Relaxed structures: TiPd3Zn2

Films of TiPd3Zn2 were cut with (110) or (101) faces. Each has the bulk's composition, and bare surfaces. Indices refer to the conventional cell of the ordered crystal (P4/mmm). On the tetragonal axes of the simpler crystal in which Ti and Zn aren't told apart, (110) is of the type {110} and (101) is of the type {301}. The in-plane lattice was held at the bulk's, and all atoms relaxed.

TiPd3Zn2 (P4/mmm), spin-polarized, relaxed in r2SCAN+D3(BJ)-ATM:
{"group": "P4/mmm", "cell": {"a": 2.87, "c": 10.418}, "sites": [["Pd", "1d", 0.5, 0.5, 0.5], ["Pd", "2h", 0.5, 0.5, 0.1787], ["Ti", "1a", 0, 0, 0], ["Zn", "2g", 0, 0, 0.3399]]}

The (110) surface of TiPd3Zn2 (P4/mmm), 8.1 Å film, spin-polarized, relaxed in r2SCAN:
24
Lattice="10.4427 0 0 0 4.0708 0 0 0 19.0384" pbc="T T F"
Zn 3.545 2.035 6.385
Zn 6.898 2.035 6.385
Pd 5.221 0 6.511
Ti 0 2.035 6.534
Pd 1.879 0 6.556
Pd 8.563 0 6.556
Ti 0 0 8.504
Zn 3.567 0 8.506
Zn 6.875 0 8.506
Pd 1.868 2.035 8.505
Pd 5.221 2.035 8.49
Pd 8.575 2.035 8.505
Pd 1.868 0 10.533
Pd 5.221 0 10.548
Pd 8.575 0 10.533
Ti 0 2.035 10.534
Zn 3.567 2.035 10.532
Zn 6.875 2.035 10.532
Ti 0 0 12.505
Pd 1.879 2.035 12.483
Pd 5.221 2.035 12.528
Pd 8.563 2.035 12.483
Zn 3.545 0 12.654
Zn 6.898 0 12.654

The (110) surface of TiPd3Zn2 (P4/mmm), 8.1 Å film, spin-polarized, relaxed in PBEsol:
24
Lattice="10.4682 0 0 0 4.025 0 0 0 19.0384" pbc="T T F"
Zn 3.547 2.012 6.413
Zn 6.922 2.012 6.413
Pd 5.234 0 6.541
Pd 1.826 0 6.587
Pd 8.642 0 6.587
Ti 0 2.012 6.603
Ti 0 0 8.543
Zn 3.565 0 8.507
Zn 6.903 0 8.507
Pd 1.847 2.012 8.503
Pd 5.234 2.012 8.509
Pd 8.621 2.012 8.503
Pd 1.847 0 10.536
Pd 5.234 0 10.529
Pd 8.621 0 10.536
Ti 0 2.012 10.495
Zn 3.565 2.012 10.531
Zn 6.903 2.012 10.531
Ti 0 0 12.436
Pd 1.826 2.012 12.452
Pd 5.234 2.012 12.497
Pd 8.642 2.012 12.452
Zn 3.547 0 12.625
Zn 6.922 0 12.625

The (110) surface of TiPd3Zn2 (P4/mmm), 8.1 Å film, spin-polarized, relaxed in r2SCAN+D3(BJ)-ATM:
24
Lattice="10.4179 0 0 0 4.0588 0 0 0 19.0384" pbc="T T F"
Zn 3.537 2.029 6.389
Zn 6.881 2.029 6.389
Pd 5.209 0 6.515
Ti 0 2.029 6.541
Pd 1.875 0 6.561
Pd 8.543 0 6.561
Ti 0 0 8.51
Zn 3.56 0 8.509
Zn 6.858 0 8.509
Pd 1.866 2.029 8.509
Pd 5.209 2.029 8.493
Pd 8.551 2.029 8.509
Pd 1.866 0 10.53
Pd 5.209 0 10.545
Pd 8.551 0 10.53
Ti 0 2.029 10.529
Zn 3.56 2.029 10.53
Zn 6.858 2.029 10.53
Ti 0 0 12.498
Pd 1.875 2.029 12.478
Pd 5.209 2.029 12.524
Pd 8.543 2.029 12.478
Zn 3.537 0 12.649
Zn 6.881 0 12.649

The (101) surface of TiPd3Zn2 (P4/mmm), 11.0 Å film, spin-polarized, relaxed in r2SCAN:
24
Lattice="10.8321 0 0 0 2.8785 0 0 0 23.1048" pbc="T T F"
Zn 6.725 0 6.511
Pd 1.361 1.439 6.49
Pd 4.811 1.439 7.385
Ti 10.281 0 7.578
Zn 2.756 0 8.106
Pd 8.035 1.439 8.181
Zn 5.933 0 9.218
Pd 0.842 1.439 9.374
Ti 9.389 0 10.14
Pd 3.827 1.439 10.075
Pd 7.196 1.439 11.006
Zn 1.986 0 11.25
Zn 5.119 0 11.855
Pd 10.741 1.439 12.098
Ti 8.549 0 12.965
Pd 3.278 1.439 13.03
Pd 6.264 1.439 13.73
Zn 1.172 0 13.887
Pd 9.902 1.439 14.923
Zn 4.349 0 14.998
Ti 7.657 0 15.527
Pd 2.294 1.439 15.72
Zn 0.38 0 16.594
Pd 5.744 1.439 16.615

The (101) surface of TiPd3Zn2 (P4/mmm), 11.0 Å film, spin-polarized, relaxed in PBEsol:
24
Lattice="10.8482 0 0 0 2.8461 0 0 0 23.1048" pbc="T T F"
Pd 1.299 1.423 6.501
Zn 6.727 0 6.586
Pd 4.774 1.423 7.4
Ti 10.31 0 7.617
Zn 2.714 0 8.113
Pd 8.098 1.423 8.234
Zn 5.922 0 9.214
Pd 0.803 1.423 9.41
Pd 3.806 1.423 10.066
Ti 9.388 0 10.212
Pd 7.193 1.423 10.993
Zn 1.998 0 11.27
Zn 5.117 0 11.835
Pd 10.771 1.423 12.112
Ti 8.576 0 12.893
Pd 3.309 1.423 13.039
Pd 6.313 1.423 13.695
Zn 1.194 0 13.891
Pd 9.865 1.423 14.871
Zn 4.402 0 14.992
Ti 7.654 0 15.488
Pd 2.342 1.423 15.705
Zn 0.389 0 16.519
Pd 5.816 1.423 16.604

The (101) surface of TiPd3Zn2 (P4/mmm), 11.0 Å film, spin-polarized, relaxed in r2SCAN+D3(BJ)-ATM:
24
Lattice="10.8059 0 0 0 2.87 0 0 0 23.1048" pbc="T T F"
Zn 6.71 0 6.52
Pd 1.358 1.435 6.5
Pd 4.793 1.435 7.389
Ti 10.252 0 7.588
Zn 2.745 0 8.12
Pd 8.011 1.435 8.195
Zn 5.913 0 9.221
Pd 0.838 1.435 9.384
Ti 9.366 0 10.148
Pd 3.817 1.435 10.077
Pd 7.176 1.435 11.005
Zn 1.982 0 11.253
Zn 5.106 0 11.852
Pd 10.718 1.435 12.1
Ti 8.528 0 12.957
Pd 3.271 1.435 13.027
Pd 6.25 1.435 13.721
Zn 1.175 0 13.884
Pd 9.883 1.435 14.909
Zn 4.343 0 14.985
Ti 7.642 0 15.517
Pd 2.295 1.435 15.716
Zn 0.378 0 16.585
Pd 5.73 1.435 16.604
